Tetragonal PdAgGa2 from first principles

This crystal was derived from PdCuGa2 (P4/mmm) by replacing Cu by Ag.

We optimised the atoms and lattice with plane-wave r2SCAN in our DFT code, keeping the symmetry. For comparison we relaxed it with the hybrid HSE06 (our DFT code) and PBEsol (VASP).

Computing times, on virtual CPUs of a shared Intel Xeon server
Method | k-points | One run
r2SCAN (our DFT code) | 12×12×7 | 2 min on 1 CPU
r2SCAN (VASP) | 12×12×7 | not given
PBEsol (VASP) | 12×12×7 | not given
r2SCAN+SOC (our DFT code) | 12×12×7 | 3.2 min on 2 CPUs
mBEEF (VASP) | 12×12×7 | not given
HSE03 (our DFT code) | 10×10×6 | 3.9 min on 4 CPUs
HSE06 (our DFT code) | 10×10×6 | 3.5 min on 4 CPUs
RPA@r2SCAN (VASP) | n/a | not given
One run is the wall time to compute the 4-atom cell from scratch, at fixed geometry with those k-points, plus any analysis of its bands, orbitals and charges, which differs between methods. The RPA's time for a cell covers about twenty starts of its program, on the primitive cell and several k-meshes, which count as one run.

A machine-learned potential finds that this structure, once disturbed, distorts and gains at least 49 meV per atom. The Fermi velocity is from interpolated bands, which at times puts it 10 to 20% too low. HSE06 tends to make a metal's bands too wide and its moments too large, so a GGA is often nearer to measurement. The density of states is a broadened average over interpolated bands, and can be 20% or more from the value at the Fermi level itself.

Property | r2SCAN | HSE06 | PBEsol
Formation energy (eV/atom) | −0.221 | −0.343 | −0.282
Volume per atom (Å³) | 15.70 | 15.83 | 15.40
Bulk modulus (GPa) | n/a | 103 | n/a
Density of states at E_F (states/eV per atom) | 0.27 | 0.23 | 0.30
Highest phonon at Γ (cm⁻¹) | n/a | 179 | 181
Mean Fermi velocity (10⁵ m/s) | 9.1 | 11.5 | 8.7

It has no band gap in r2SCAN. It has none in HSE03 or HSE06 either. The machine-learned potential SevenNet-l3i5 has no result, as it relaxes the crystal to another structure.

At 0 K, PBEsol finds no imaginary vibration at the zone centre. The RPA's numerical error is about 5 meV per atom in a crystal with a clear gap and 15 in one without, or at times three times that, so it doesn't resolve smaller differences. In RPA@r2SCAN (VASP), at the r2SCAN geometry, this crystal's formation energy from the elements is −0.254 eV/atom.

data_PdAgGa2
_symmetry_space_group_name_H-M 'P4/mmm'
_symmetry_Int_Tables_number 123
_cell_length_a 3.126
_cell_length_b 3.126
_cell_length_c 6.428
_cell_angle_alpha 90
_cell_angle_beta 90
_cell_angle_gamma 90
loop_
_atom_site_label
_atom_site_fract_x
_atom_site_fract_y
_atom_site_fract_z
Ag1 0 0 0.5
Ga1 0.5 0.5 0.2292
Pd1 0 0 0